Relaxed structures: Ba2BiTaO6

In Ba2BiTaO6, one Ba atom in 6 was replaced by K or Ag. All runs used one cell of 30 atoms, in which the atoms and the lattice relaxed.

K substituting for Ba in Ba2BiTaO6 (R-3), 1 in 6, spin-polarized, relaxed in PBEsol (Quantum ESPRESSO):
30
Lattice="3.0133 0 -5.2192 6.0266 0 0 0 -14.6061 0" pbc="T T T"
O 5.725 -3.561 -5.073
O 4.579 -8.366 -4.675
O 7.273 -1.289 -4.53
O 7.786 -8.366 -4.135
O 4.494 -1.289 -4.034
O 3.316 -6.119 -3.629
Ba 6.027 -13.367 -3.479
Bi 6.027 -9.791 -3.479
Ba 6.027 -6.105 -3.479
Ta 6.027 -2.421 -3.479
O 2.712 -13.399 -3.304
O 7.558 -3.561 -2.944
O 4.276 -11.077 -2.759
O 4.798 -3.561 -2.421
O 1.499 -11.077 -2.324
O 6.313 -1.289 -1.875
Ta 3.013 -12.163 -1.74
Ba 3.013 -8.584 -1.74
Bi 3.013 -4.873 -1.74
Ba 3.013 -1.17 -1.74
O 5.715 -8.366 -1.628
O 4.519 -13.399 -1.218
O 1.226 -6.119 -1.058
O 1.809 -13.399 -0.697
O 4.498 -6.119 -0.533
O 3.265 -11.077 -0.136
Bi 0 -14.55 0
K 0 -10.953 0
Ta 0 -7.324 0
Ba 0 -3.663 0

Ag substituting for Ba in Ba2BiTaO6 (R-3), 1 in 6, spin-polarized, relaxed in PBEsol (Quantum ESPRESSO):
30
Lattice="2.9939 0 -5.1856 5.9879 0 0 0 -14.5393 0" pbc="T T T"
O 5.705 -3.537 -5.05
O 4.574 -8.339 -4.599
O 7.249 -1.265 -4.492
O 7.683 -8.339 -4.111
O 4.462 -1.265 -4.032
O 3.274 -6.118 -3.601
Ba 5.988 -13.33 -3.457
Bi 5.988 -9.798 -3.457
Ba 5.988 -6.096 -3.457
Ta 5.988 -2.39 -3.457
O 2.594 -13.353 -3.235
O 3.999 -11.002 -3.032
O 7.508 -3.537 -2.906
O 4.75 -3.537 -2.416
O 1.362 -11.002 -1.947
O 6.253 -1.265 -1.848
Ta 2.994 -12.085 -1.729
Ba 2.994 -8.552 -1.729
O 5.706 -8.339 -1.662
Bi 2.994 -4.862 -1.729
Ba 2.994 -1.167 -1.729
O 4.498 -13.353 -1.322
O 1.232 -6.118 -1.035
O 1.89 -13.353 -0.629
O 4.476 -6.118 -0.55
O 3.62 -11.002 -0.206
Bi 0 -14.398 0
Ag 0 -10.875 0
Ta 0 -7.336 0
Ba 0 -3.625 0
